Trigonal AsAlB2N4 from first principles

This crystal was built from GaAlB2N4 (P3m1; itself made from BN by substitution) by replacing Ga by As.

Method
VASP relaxed the cell in PBE+D3(BJ), with PBE PAW potentials (B, N, Al, As), a 520 eV cutoff, Gaussian smearing of 0.1 eV.

Computing times, on virtual CPUs of a shared server
Method | k-points | One run
PBE+D3(BJ) (VASP) | 12×12×1 | 1.7 min on 1 CPU
One run is the wall time to compute the 16-atom cell from scratch, at fixed geometry with those k-points, plus any analysis of its bands, orbitals and charges, which differs between methods.

A machine-learned potential finds that this structure, once disturbed, distorts and gains at least 242 meV per atom. The density of states is a broadened average over interpolated bands, and can be 20% or more from the value at the Fermi level itself.

Structure
The crystal is trigonal (P3m1). Its primitive cell in extended XYZ format, in Å:
16
Lattice="2.7141 0 0 -1.357 2.3504 0 0 0 24.5958" pbc="T T T"
B 0 0 23.982
B 0 1.567 2.466
B 0 1.567 15.17
B 0 0 17.91
N 0 1.567 24.013
N 1.357 0.783 2.501
N 0 1.567 6.896
N 1.357 0.783 11.289
N 0 1.567 13.624
N 1.357 0.783 15.579
N 0 1.567 18.075
N 1.357 0.783 21.056
Al 0 0 12.656
Al 0 1.567 20.389
As 0 0 5.848
As 0 1.567 9.906

Properties
Property | PBE+D3(BJ)
Formation energy (eV/atom) | −0.276
Volume per atom (Å³) | 9.81
Density of states within 0.4 eV of E_F (states/eV per atom) | 0.26

It has no band gap in PBE+D3(BJ), and the states at the Fermi level are mainly N p.